Relaxed structures: InGaTe2

Sheets with different numbers of (0001) layers were taken from layered InGaTe2, stacked as in the bulk. Each sheet stands free in vacuum, and its atoms and in-plane lattice relaxed.

InGaTe2 (P63mc), relaxed in r2SCAN+D3(BJ):
{"group": "P6_3mc", "cell": {"a": 4.184, "c": 17.505}, "sites": [["Ga", "2b", "1/3", "2/3", 0.3278], ["In", "2b", "1/3", "2/3", 0.1789], ["Te", "2b", "1/3", "2/3", 0.5963], ["Te", "2b", "1/3", "2/3", 0.897]]}

A sheet of InGaTe2 (P63mc), 1 layer, relaxed in r2SCAN+D3(BJ):
4
Lattice="4.1839 0 0 -2.092 3.6234 0 0 0 18.3314" pbc="T T F"
Te 0 2.416 6.533
In 2.092 1.208 7.976
Ga 2.092 1.208 10.584
Te 0 2.416 11.802

A sheet of InGaTe2 (P63mc), 2 layers, relaxed in r2SCAN+D3(BJ):
8
Lattice="4.1843 0 0 -2.0922 3.6237 0 0 0 26.9109" pbc="T T F"
Te 0 2.416 6.44
In 2.092 1.208 7.883
Ga 2.092 1.208 10.491
Te 0 2.416 11.707
Te 2.092 1.208 15.206
In 0 2.416 16.65
Ga 0 2.416 19.257
Te 2.092 1.208 20.474

A sheet of InGaTe2 (P63mc), 3 layers, relaxed in r2SCAN+D3(BJ):
12
Lattice="4.1844 0 0 -2.0922 3.6238 0 0 0 35.4904" pbc="T T F"
Te 0 2.416 6.352
In 2.092 1.208 7.795
Ga 2.092 1.208 10.402
Te 0 2.416 11.618
Te 2.092 1.208 15.114
In 0 2.416 16.557
Ga 0 2.416 19.163
Te 2.092 1.208 20.378
Te 0 2.416 23.875
In 2.092 1.208 25.318
Ga 2.092 1.208 27.926
Te 0 2.416 29.142
